Relaxed structures: TiSiC2

The amount of B in TiSiC2 was varied, by putting it in place of one C atom (next to 3 Si and 1 Ti) in cells of 32 and 8 atoms. In each cell the atoms and the lattice relaxed.

TiSiC2 (P3m1), relaxed in PW91 (ABINIT):
{"group": "P3m1", "cell": {"a": 3.202, "c": 10.656}, "sites": [["C", "1a", 0, 0, 0.7504], ["C", "1b", "1/3", "2/3", 0.5156], ["C", "1b", "1/3", "2/3", 0.9856], ["C", "1c", "2/3", "1/3", 0.2504], ["Si", "1a", 0, 0, 0.9317], ["Si", "1b", "1/3", "2/3", 0.6939], ["Ti", "1b", "1/3", "2/3", 0.182], ["Ti", "1c", "2/3", "1/3", 0.4424]]}

B substituting for C (next to 3 Si and 1 Ti) in TiSiC2 (P3m1), 6.25% B, spin-polarized, relaxed in r2SCAN (VASP):
{"group": "P3m1", "cell": {"a": 6.438, "c": 10.56}, "sites": [["B", "1a", 0, 0, 0.977], ["C", "1a", 0, 0, 0.5155], ["C", "1b", "1/3", "2/3", 0.7505], ["C", "1c", "2/3", "1/3", 0.2501], ["C", "3d", 0, 0.5, 0.5151], ["C", "3d", 0.1666, 0.3332, 0.2505], ["C", "3d", 0.3342, 0.1671, 0.7498], ["C", "3d", 0.5005, 0.001, 0.9855], ["Si", "1a", 0, 0, 0.6946], ["Si", "1b", "1/3", "2/3", 0.9321], ["Si", "3d", 0.0006, 0.5003, 0.6936], ["Si", "3d", 0.3456, 0.1728, 0.9334], ["Ti", "1a", 0, 0, 0.1832], ["Ti", "1c", "2/3", "1/3", 0.4433], ["Ti", "3d", 0.1665, 0.333, 0.4433], ["Ti", "3d", 0.5001, 0.0001, 0.1826]]}

B substituting for C (next to 3 Si and 1 Ti) in TiSiC2 (P3m1), 6.25% B, spin-polarized, relaxed in PBE (GPAW):
{"group": "P3m1", "cell": {"a": 6.467, "c": 10.599}, "sites": [["B", "1a", 0, 0, 0.9765], ["C", "1a", 0, 0, 0.5149], ["C", "1b", "1/3", "2/3", 0.7505], ["C", "1c", "2/3", "1/3", 0.2502], ["C", "3d", 0.0001, 0.5001, 0.5144], ["C", "3d", 0.1666, 0.3332, 0.2503], ["C", "3d", 0.3342, 0.1671, 0.7497], ["C", "3d", 0.5004, 0.0007, 0.9862], ["Si", "1a", 0, 0, 0.6947], ["Si", "1b", "1/3", "2/3", 0.9327], ["Si", "3d", 0.0008, 0.5004, 0.6936], ["Si", "3d", 0.3455, 0.1727, 0.934], ["Ti", "1a", 0, 0, 0.1833], ["Ti", "1c", "2/3", "1/3", 0.4429], ["Ti", "3d", 0.1664, 0.3329, 0.4428], ["Ti", "3d", 0.5001, 0.0001, 0.1832]]}

B substituting for C (next to 3 Si and 1 Ti) in TiSiC2 (P3m1), 25% B, relaxed in r2SCAN (VASP):
8
Lattice="2.7964 0 -1.6145 -2.7964 0 -1.6145 0 10.9668 0" pbc="T T T"
Ti -0.932 2.155 -1.614
C 0.932 2.858 -1.614
Ti 0.932 4.885 -1.614
C -0.932 5.647 -1.614
Si -0.932 7.522 -1.614
B -0.932 10.881 -1.614
C 0 8.135 0
Si 0 10.033 0

B substituting for C (next to 3 Si and 1 Ti) in TiSiC2 (P3m1), 25% B, relaxed in PBE (GPAW):
8
Lattice="2.8064 0 -1.6203 -2.8064 0 -1.6203 0 11.0042 0" pbc="T T T"
Ti -0.935 2.161 -1.62
C 0.935 2.863 -1.62
Ti 0.935 4.897 -1.62
C -0.935 5.66 -1.62
Si -0.935 7.552 -1.62
B -0.935 10.916 -1.62
C 0 8.165 0
Si 0 10.078 0

B substituting for C (next to 3 Si and 1 Ti) in TiSiC2 (P3m1), 25% B, relaxed in PW91 (ABINIT):
8
Lattice="2.8047 0 -1.6193 -2.8047 0 -1.6193 0 11.0044 0" pbc="T T T"
Ti -0.935 2.164 -1.619
C 0.935 2.864 -1.619
Ti 0.935 4.896 -1.619
C -0.935 5.66 -1.619
Si -0.935 7.549 -1.619
B -0.935 10.919 -1.619
C 0 8.165 0
Si 0 10.075 0
